Crystal record: MgAl2ZrO6 (Pmma)

MgAl2ZrO6 was modelled from BaAl2ZrO6 (Imm2; itself made from LaAlO3 by substitution) by replacing Ba by Pb, then replacing Pb by Mg, then rearranging the Zr and Mg atoms into a pattern of space group Pmma.

Method
PBEsol: plane-wave DFT (VASP), gave the structure
MACE-MPA-0: machine-learned potential, relaxed for itself

Computing times, on virtual CPUs of a shared server
Method | k-points | One run
PBEsol (VASP) | 5×5×3 | 3.1 min on 1 CPU
MACE-MPA-0 | n/a | 1.1 s on 1 CPU
One run is the wall time to compute the 20-atom cell from scratch, at fixed geometry with those k-points, plus any analysis of its bands, orbitals and charges, which differs between methods.

A machine-learned potential finds that this structure, once disturbed, distorts and gains at least 71 meV per atom.

Structure
Orthorhombic, Pmma (No. 51), with a = 7.394 Å, b = 5.125 Å, c = 5.002 Å
O 8l (0.070, 0.244, 0.745), 2f (1/4, 1/2, 0.368), 2e (1/4, 0, 0.128)
Al 2d (0, 1/2, 1/2), 2a (0, 0, 0)
Zr 2e (1/4, 0, 0.529)
Mg 2f (3/4, 1/2, 0.038)

Mg has 5 O at 2.03 to 2.16 Å; Zr has 5 O at 2.00 to 2.13 Å; Al has 6 O at 1.86 to 1.96 Å.

Stability
At 0 K, MACE-MPA-0 finds it unstable, with imaginary vibration at the zone centre (down to 187i cm⁻¹).

Properties
Property | Method and value
Band gap (eV) | PBEsol gives 3.28
Formation energy (eV/atom) | PBEsol gives −3.102, MACE-MPA-0 gives −3.087
Volume per atom (Å³) | PBEsol gives 9.48, MACE-MPA-0 gives 9.82
Harmonic-mean hole mass (m_e) | PBEsol gives 1.18

In PBEsol the gap is nearly direct in this ordered cell; the valence edge is mainly O p; the conduction edge is mainly Zr d.